Crystal record: Y3FeCu (P63/m)

Y3FeCu was derived from Y3Ru2 (P63/m) by replacing Ru by Cu, then replacing 50% of the Cu by Fe in an ordered pattern.

How was it computed?
The geometry is from PBEsol (Quantum ESPRESSO, 45 Ry cutoff) under symmetry constraints. Single-point runs followed with MS2 (GPAW). Values from the machine-learned potential MACE-MPA-0 follow a separate relaxation.

Computing times, on virtual CPUs of a shared server
Method | k-points | One run
PBEsol (Quantum ESPRESSO) | 5×5×6 | 5.2 min on 8 CPUs
MS2 (GPAW) | 5×5×6 | not given
MACE-MPA-0 | n/a | under 1 s on 1 CPU
One run is the wall time to compute the 10-atom cell from scratch, at fixed geometry with those k-points, plus any analysis of its bands, orbitals and charges, which differs between methods.

The density of states is a broadened average over interpolated bands, and can be 20% or more from the value at the Fermi level itself. The spins were started parallel, and another order may lie lower.

What does the calculation predict?
Property | Method and value
Formation energy (eV/atom) | PBEsol gives 0.040, MACE-MPA-0 gives 0.016
Spin moment per atom (μB) | PBEsol gives 0.04, MS2 gives 0.10
Volume per atom (Å³) | PBEsol gives 22.01, MACE-MPA-0 gives 23.42
Bulk modulus (GPa) | MACE-MPA-0 gives 49
Density of states within 0.4 eV of E_F (states/eV per atom) | PBEsol gives 1.10, MS2 gives 1.14

It has no band gap in PBEsol, and the states at the Fermi level are mainly Y d and Fe d.

What is known of its stability?
At 0 K, MACE-MPA-0 finds no imaginary vibration in a supercell of 80 atoms. In PBEsol it is unstable against its elements.

Where are the atoms?
The crystal is hexagonal (P63/m). Its primitive cell in extended XYZ format, in Å:
10
Lattice="-6.5505 0 3.782 6.5505 0 3.782 0 4.4417 0" pbc="T T T"
Y 3.971 3.331 4.595
Y -3.971 1.11 2.969
Y 0.586 3.331 4.924
Y -0.586 1.11 2.64
Y 1.994 3.331 1.828
Y -1.994 1.11 5.736
Fe -2.184 3.331 3.782
Fe 2.184 1.11 3.782
Cu 0 0 0
Cu 0 2.221 0